Computed properties of Au2CdSiS3Te (Cm)

This crystal was derived from Ag2CdSiS3Te (Cm) by replacing Ag by Au.

How was it computed?
Structure relaxed by HSE06 in our DFT code. Relaxed separately: r2SCAN (our DFT code) and r2SCAN+SOC (our DFT code).

Computing times, on virtual CPUs of a shared AMD EPYC server
Method | k-points | One run
HSE06 (our DFT code) | 3×3×3 | 1.8 min on 1 CPU
r2SCAN (our DFT code) | 5×5×5 | 1.9 min on 1 CPU
r2SCAN+SOC (our DFT code) | 5×5×5 | 2 min on 2 CPUs
mTASK (VASP) | 5×5×5 | not given
M06 (VASP) | 3×3×3 | not given
One run is the wall time to compute the 8-atom cell from scratch, at fixed geometry with those k-points, plus any analysis of its bands, orbitals and charges, which differs between methods. Semilocal runs correct the energies, forces and stresses of HSE06 (our DFT code) for a coarse k-mesh, and a single run's time leaves them out.

The formation energy's elemental references include the S8 molecule. The HSE06 k-mesh is coarse, which can put its gap about 0.05 eV off.

Where are the atoms?
The crystal is monoclinic (Cm). Its primitive cell in fractional coordinates:
a, b, c = 5.8, 5.8, 7.248 Å; α, β, γ = 115.6°, 115.6°, 86.66°
Si 0.0557 0.0557 0.5304
S 0.1666 0.1666 0.3269
S 0.3419 0.9037 0.7372
S 0.9037 0.3419 0.7372
Au 0.7458 0.1495 0.0343
Au 0.1495 0.7458 0.0343
Cd 0.5648 0.5648 0.5228
Te 0.6861 0.6861 0.2399

Cd has 3 S at 2.60 to 2.76 and 1 Te at 2.78 Å; Si has 3 S at 2.14 to 2.17 and 1 Te at 2.52 Å.

What does the calculation predict?
Property | HSE06 | r2SCAN | r2SCAN+SOC
Band gap (eV) | 0.99 | 0.55 | 0.43
Formation energy (eV/atom) | −0.323 | −0.332 | −0.319
Volume per atom (Å³) | 24.47 | 24.18 | 24.01
Harmonic-mean electron mass (m_e) | n/a | 0.482 | n/a
Harmonic-mean hole mass (m_e) | n/a | 0.41 | n/a

In HSE06 the gap is indirect. M06 typically makes a semiconductor's gap 0.5 eV too wide. The hybrid M06 in the program VASP disagrees on the band gap, giving 1.52 eV. PBEsol in our DFT code disagrees on the band gap, giving 0.08 eV.

What is known of its stability?
At 0 K, HSE06 finds a vibration that is very soft or unstable, though PBEsol in our DFT code finds no imaginary vibration at the zone centre.